Relaxed structures from a DFT study of Y on Sr's site in SrTiO3 (Pm-3m)

They can include metastable forms and reference structures, such as a clean host or a free molecule. Learned potentials proposed many of the starting structures, and made any amorphous part.

A periodic cell (O36Sr11Ti12Y, charge +1), relaxed in DD-RSH-CAM:
60
Lattice="3.9067 7.8133 3.9067 3.9067 3.9067 -7.8133 -3.9067 7.8133 -3.9067" pbc="T T T"
Ti 1.887 9.786 -9.813
O 1.958 11.735 -9.652
O 0.049 9.729 -9.595
O 1.877 5.945 -7.792
O 2.103 9.707 -7.782
Sr -0.035 11.706 -7.849
O 1.855 13.744 -7.792
Sr 3.867 15.608 -7.85
O 2.144 3.914 -6.047
O 3.963 5.87 -6.032
O 0.046 9.811 -5.963
O 3.95 13.703 -5.951
Ti 1.91 5.871 -5.906
O -1.831 7.833 -5.928
Ti -1.991 9.732 -5.864
Ti 5.797 9.724 -5.915
Ti 1.911 9.766 -5.916
O 2.011 11.731 -5.904
Ti 1.888 13.654 -5.918
Ti 5.804 13.687 -5.91
O 1.965 7.811 -5.775
O 0.029 13.638 -5.753
O 1.944 15.649 -5.806
O 0.046 5.795 -5.725
O 3.953 9.754 -5.711
O 5.902 11.732 -5.652
Y 7.529 11.634 -4.029
Sr -0.036 11.705 -3.95
O 1.834 2.055 -3.888
O 2.099 5.769 -3.905
O -2.172 6.063 -3.875
Sr -0.031 7.804 -3.946
Sr 3.858 7.799 -3.93
O -1.764 9.706 -3.882
O 6.118 9.77 -3.885
O 1.867 9.851 -3.872
Sr 3.842 11.723 -3.94
O 2.052 13.627 -3.876
Sr 3.866 15.617 -3.935
O 0.032 5.912 -2.09
O 3.968 9.848 -2.074
O -1.855 3.914 -2.036
Ti 1.897 5.84 -2.014
O 2.028 7.823 -2.018
Ti -2.002 9.726 -2.013
Ti 5.816 9.743 -1.963
Ti 1.894 9.751 -2.003
O -1.882 11.744 -1.989
Ti 1.9 13.675 -2.003
O 0.029 13.82 -2.02
O 1.908 3.908 -1.86
O 0.05 9.739 -1.814
O 1.919 11.757 -1.832
O 0.051 1.784 -1.696
Sr -0.038 3.885 -0.044
O 1.864 5.955 0.027
Sr -0.042 7.806 -0.042
Sr 3.874 7.79 -0.047
O 2.121 9.677 0.047
Sr 3.87 11.712 -0.031
